Crystal record: MgCd3Ti4N8 (P1)

This crystal was modelled from ZnTiN2 (Pna21) by replacing Zn by Cd, then replacing 25% of the Cd by Mg in an ordered pattern.

We optimised the atoms and lattice with plane-wave HSE06 in VASP. For comparison we relaxed it with r2SCAN (VASP) and the machine-learned potential PET-OMat-S+D3(BJ).

Computing times, on virtual CPUs of a shared Intel Xeon server
Method | k-points | One run
HSE06 (VASP) | 3×3×3 | 32 min on 16 CPUs
r2SCAN (VASP) | 4×4×4 | 3 min on 6 CPUs
SCAN (VASP) | 4×4×4 | 9.4 min on 2 CPUs
TASK (VASP) | 4×4×4 | 27 min on 2 CPUs
DD-RSH-CAM (VASP) | 2×2×3 | 5.8 min on 12 CPUs
PET-OMat-S+D3(BJ) | n/a | under 1 s on 1 CPU
One run is the wall time to compute the 16-atom cell from scratch, at fixed geometry with those k-points, plus any analysis of its bands, orbitals and charges, which differs between methods. One run of DD-RSH-CAM (VASP) leaves out the run for its permittivity. Semilocal runs correct the energies, forces and stresses of HSE06 (VASP) for a coarse k-mesh, and a single run's time leaves them out.

The HSE06 k-mesh is coarse, which can put its gap about 0.1 eV off.

The crystal is triclinic (P1). Its primitive cell in POSCAR format:
MgCd3Ti4N8
1.0
5.8178 0.01 0.0001
0.0117 6.8475 0.005
0.0001 0.004 5.4169
N Ti Mg Cd
8 4 1 3
Direct
0.0496 0.5991 0.651
0.9593 0.3902 0.1468
0.4241 0.0938 0.1465
0.5512 0.9038 0.6502
0.1079 0.1561 0.6133
0.9003 0.8598 0.0804
0.3949 0.6515 0.0816
0.6082 0.3448 0.5822
0.0746 0.626 0.9997
0.9277 0.3726 0.4994
0.4194 0.1264 0.4988
0.5751 0.8759 0.999
0.0897 0.1228 0.0038
0.915 0.8845 0.5002
0.4126 0.622 0.5016
0.5905 0.3706 0.0045

Property | HSE06 | r2SCAN | PET-OMat-S+D3(BJ)
Band gap (eV) | 3.30 | 2.59 | n/a
Formation energy (eV/atom) | −0.949 | −1.052 | −0.910
Volume per atom (Å³) | 13.49 | 13.60 | 13.50
Bulk modulus (GPa) | n/a | n/a | 143
Harmonic-mean electron mass (m_e) | n/a | 1.480 | n/a
Harmonic-mean hole mass (m_e) | n/a | 1.24 | n/a

In HSE06 the gap is indirect.

At 0 K, PET-OMat-S+D3(BJ) finds no imaginary vibration in a supercell of 32 atoms.